Relaxed structures: LaPd8In2

In LaPd8In2, one Pd atom in 24 (site 4 of 4) was replaced by Ni or Au. All runs used one cell of 33 atoms, in which the atoms and the lattice relaxed.

LaPd8In2 (P-1), relaxed in PBEsol:
{"group": "P-1", "cell": {"a": 4.14, "b": 6.481, "c": 7.489, "alpha": 107.03, "beta": 105.98, "gamma": 90.1}, "sites": [["In", "2i", 0.2797, 0.3418, 0.5597], ["La", "1a", 0, 0, 0], ["Pd", "2i", 0.0946, 0.4686, 0.1889], ["Pd", "2i", 0.1821, 0.9157, 0.3637], ["Pd", "2i", 0.3545, 0.7937, 0.7091], ["Pd", "2i", 0.4593, 0.2813, 0.9186]]}

Ni substituting for Pd (site 4 of 4) in LaPd8In2 (P-1), 1 in 24, relaxed in PBEsol:
33
Lattice="1.9658 -4.1286 -6.174 -5.2236 2.0604 -6.1806 7.1835 6.1822 0.0145" pbc="T T T"
Pd -1.569 -0.007 -11.076
Pd 2.788 2.055 -10.612
In 0.091 2.048 -10.245
Pd 4.368 4.115 -9.448
Pd 1.549 -0.027 -9.083
Pd 1.517 4.115 -9.062
In -1.392 -0.003 -8.293
In 5.799 2.051 -8.281
Pd 3.103 2.051 -7.911
Pd 3.093 6.18 -7.906
Pd 0.282 2.047 -7.452
Pd 0.28 -2.061 -7.445
Pd 4.741 -0.019 -6.692
Pd -2.453 2.06 -6.707
Pd 4.739 4.124 -6.683
La 1.954 0.012 -6.16
La 9.142 2.055 -6.159
La 1.953 4.1 -6.162
Pd -0.793 0.035 -5.655
Pd 6.349 2.057 -5.643
Pd -0.79 4.083 -5.648
Pd 3.596 2.056 -4.888
Pd 3.649 6.181 -4.891
Pd 0.825 -2.067 -4.441
Ni 0.839 2.059 -4.3
In -1.832 2.061 -4.077
In 5.313 4.127 -4.057
Pd 2.372 0.025 -3.293
Pd 2.372 4.092 -3.292
Pd -0.415 0.023 -2.915
In 3.847 2.059 -2.1
Pd 1.14 2.064 -1.757
Pd 5.502 4.127 -1.265

Ni substituting for Pd (site 4 of 4) in LaPd8In2 (P-1), 1 in 24, relaxed in r2SCAN:
33
Lattice="2.0088 -4.1759 -6.2565 -5.2224 2.0821 -6.2251 7.2264 6.2525 -0.0214" pbc="T T T"
Pd -1.503 -0.012 -11.154
Pd 2.862 2.077 -10.748
In 0.158 2.069 -10.379
Pd 4.457 4.16 -9.571
Pd 1.594 -0.029 -9.207
Pd 1.556 4.16 -9.185
In -1.374 -0.005 -8.371
In 5.86 2.074 -8.394
Pd 3.157 2.074 -8.025
Pd 3.147 6.249 -8.021
Pd 0.305 -2.086 -7.574
Pd 0.304 2.066 -7.591
Pd 4.807 -0.023 -6.789
Pd -2.433 2.08 -6.766
Pd 4.804 4.175 -6.777
La 9.226 2.076 -6.275
La 1.998 0.012 -6.243
La 1.998 4.148 -6.246
Pd -0.764 0.039 -5.722
Pd 6.41 2.08 -5.748
Pd -0.761 4.122 -5.716
Pd 3.65 2.081 -4.922
Pd 3.715 6.252 -4.919
Pd 0.856 -2.092 -4.497
Ni 0.877 2.082 -4.321
In -1.8 2.083 -4.127
In 5.38 4.174 -4.142
Pd 2.411 0.028 -3.337
Pd 2.41 4.135 -3.335
Pd -0.413 0.023 -2.955
In 3.866 2.082 -2.134
Pd 1.155 2.086 -1.78
Pd 5.526 4.175 -1.352

Au substituting for Pd (site 4 of 4) in LaPd8In2 (P-1), 1 in 24, relaxed in PBEsol:
33
Lattice="1.9979 -4.1548 -6.2009 -5.2009 2.0738 -6.1733 7.1933 6.2223 -0.0203" pbc="T T T"
La 3.988 4.134 -12.382
Pd -1.519 -0.001 -11.1
Pd 2.846 2.059 -10.65
In 0.141 2.074 -10.265
Pd 4.407 4.149 -9.488
Pd 1.532 -0.001 -9.09
Pd 1.567 4.144 -9.104
In -1.347 0.006 -8.295
In 5.833 2.061 -8.322
Pd 3.144 6.245 -7.963
Pd 3.139 2.066 -7.946
Pd 0.309 -2.085 -7.459
Pd 0.328 2.077 -7.458
Pd 4.8 -0.014 -6.726
Pd -2.408 2.068 -6.702
Pd 4.791 4.152 -6.726
La 2.025 -0.048 -6.244
La 2.025 4.197 -6.243
Pd -0.778 0.013 -5.66
Pd 6.4 2.069 -5.69
Pd -0.781 4.134 -5.662
Pd 3.664 2.073 -4.952
Pd 3.678 6.213 -4.915
Pd 0.85 -2.069 -4.465
Au 0.833 2.072 -4.415
In 5.342 4.142 -4.094
In -1.922 2.073 -4.05
Pd 2.44 -0.001 -3.314
Pd 2.427 4.141 -3.302
Pd -0.464 -0.006 -2.884
In 3.866 2.068 -2.13
Pd 1.167 2.05 -1.717
Pd 5.51 4.147 -1.295

Au substituting for Pd (site 4 of 4) in LaPd8In2 (P-1), 1 in 24, relaxed in r2SCAN:
33
Lattice="2.0355 -4.202 -6.2845 -5.207 2.0966 -6.2264 7.2395 6.2951 -0.0508" pbc="T T T"
La 4.064 4.181 -12.545
Pd -1.465 0 -11.188
Pd 2.914 2.08 -10.789
In 0.202 2.098 -10.403
Pd 4.493 4.198 -9.613
Pd 1.554 -0.005 -9.216
Pd 1.601 4.192 -9.232
In -1.336 0.005 -8.379
In 5.888 2.086 -8.435
Pd 3.186 2.088 -8.065
Pd 3.191 6.321 -8.083
Pd 0.324 -2.109 -7.585
Pd 0.342 2.101 -7.6
Pd 4.862 -0.015 -6.82
Pd -2.396 2.09 -6.764
Pd 4.85 4.203 -6.82
La 2.066 -0.046 -6.331
La 2.066 4.244 -6.335
Pd 6.462 2.095 -5.793
Pd -0.759 0.016 -5.731
Pd -0.759 4.178 -5.735
Pd 3.724 2.098 -4.986
Pd 3.74 6.283 -4.946
Pd 0.88 -2.088 -4.521
Au 0.865 2.097 -4.457
In 5.411 4.19 -4.179
In -1.908 2.096 -4.1
Pd 2.495 0.002 -3.355
Pd 2.48 4.188 -3.345
Pd -0.481 -0.003 -2.924
In 3.887 2.093 -2.159
Pd 1.178 2.072 -1.739
Pd 5.535 4.195 -1.377
